Relaxed structures: CoNiCu

Films of CoNiCu with (11-20) faces were cut to different thicknesses. Each has the bulk's composition, and bare surfaces. The in-plane lattice was held at the bulk's, and all atoms relaxed.

The (11-20) surface of CoNiCu (P3m1), 3.7 Å film, spin-polarized, relaxed in PBEsol (VASP):
9
Lattice="6.1008 0 0 0 4.2654 0 0 0 15.4622" pbc="T T F"
Cu 4.059 0.713 6.505
Ni 0.049 2.143 6.587
Co 1.995 3.541 6.646
Ni 6.099 0.015 7.731
Co 1.998 1.418 7.731
Cu 4.099 2.834 7.731
Co 1.995 3.541 8.817
Ni 0.049 2.143 8.876
Cu 4.059 0.713 8.957

The (11-20) surface of CoNiCu (P3m1), 4.9 Å film, spin-polarized, relaxed in PBEsol (VASP):
12
Lattice="6.1008 0 0 0 4.2654 0 0 0 16.6933" pbc="T T F"
Cu 4.067 0.705 6.515
Ni 0.048 2.147 6.598
Co 1.993 3.546 6.684
Ni 0.015 0.016 7.696
Co 1.995 1.421 7.681
Cu 4.083 2.829 7.678
Cu 4.083 0.696 9.016
Ni 0.015 2.149 8.998
Co 1.995 3.553 9.012
Co 1.993 1.414 10.009
Ni 0.048 0.015 10.095
Cu 4.067 2.837 10.178

The (11-20) surface of CoNiCu (P3m1), 6.2 Å film, spin-polarized, relaxed in PBEsol (VASP):
15
Lattice="6.1008 0 0 0 4.2654 0 0 0 17.9245" pbc="T T F"
Cu 4.065 0.714 6.501
Ni 0.05 2.138 6.611
Co 1.992 3.551 6.666
Ni 0.013 0.007 7.695
Co 1.998 1.418 7.72
Cu 4.081 2.838 7.676
Cu 4.075 0.705 8.962
Ni 0.033 2.144 8.962
Co 1.999 3.547 8.962
Ni 0.013 0.007 10.229
Co 1.998 1.418 10.205
Cu 4.081 2.838 10.248
Ni 0.05 2.138 11.314
Co 1.992 3.551 11.258
Cu 4.065 0.714 11.423
